Relaxed structures: In4As3Sb

In In4As3Sb, a fraction x of the As atoms was replaced by N. Every composition used one cell of 8 atoms with 3 of these sites, and the atoms and the lattice relaxed.

In4As3Sb (Pmm2), relaxed in PBE (GPAW):
{"group": "Pmm2", "cell": {"a": 4.445, "b": 8.898, "c": 6.284}, "sites": [["As", "1c", 0.5, 0, 0.4999], ["As", "2g", 0, 0.2427, 0.9997], ["In", "1a", 0, 0, 0.7423], ["In", "1b", 0, 0.5, 0.7747], ["In", "2h", 0.5, 0.2382, 0.242], ["Sb", "1d", 0.5, 0.5, 0.4996]]}

In4N3Sb (Pmm2), relaxed in PBE (GPAW):
{"group": "Pmm2", "cell": {"a": 3.569, "b": 8.065, "c": 5.447}, "sites": [["In", "1a", 0, 0, 0.7249], ["In", "1b", 0, 0.5, 0.907], ["In", "2h", 0.5, 0.1986, 0.2155], ["N", "1c", 0.5, 0, 0.4878], ["N", "2g", 0, 0.2142, 0.9862], ["Sb", "1d", 0.5, 0.5, 0.4768]]}
